Crystal record: Ni2AlAs (Pmc21)

The starting structure is that of NiSi (Pnma), with Si replaced by equal parts of Al and As in one ordered arrangement.

Method
PBEsol: plane-wave DFT (VASP), gave the structure
MACE-MPA-0: machine-learned potential, relaxed for itself

Computing times, on virtual CPUs of a shared server
Method | k-points | One run
PBEsol (VASP) | 11×7×8 | 3.8 min on 1 CPU
MACE-MPA-0 | n/a | under 1 s on 1 CPU
One run is the wall time to compute the 8-atom cell from scratch, at fixed geometry with those k-points, plus any analysis of its bands, orbitals and charges, which differs between methods.

The density of states is a broadened average over interpolated bands, and can be 20% or more from the value at the Fermi level itself. The properties listed below are for a state with no moment on Ni.

Structure
{"space_group": "Pmc21 (No. 26)", "abc_angstrom": [3.563, 5.569, 5.251], "angles": [90, 90, 90], "sites": [["Al", "2b", 0.5, 0.1426, 0.8181], ["Ni", "2b", 0.5, 0.4366, 0.4885], ["Ni", "2a", 0, 0.069, 0.5142], ["As", "2a", 0, 0.334, 0.1792]]}

Properties
Property | PBEsol | MACE-MPA-0
Formation energy (eV/atom) | −0.437 | −0.387
Volume per atom (Å³) | 13.02 | 13.66
Bulk modulus (GPa) | 146 | 120
Density of states at E_F (states/eV per atom) | 0.35 | n/a
Shear modulus (GPa) | 65 | 44
Highest phonon at Γ (cm⁻¹) | 359 | 309

It has no band gap in PBEsol.

Stability
At 0 K, PBEsol finds no imaginary vibration at the zone centre.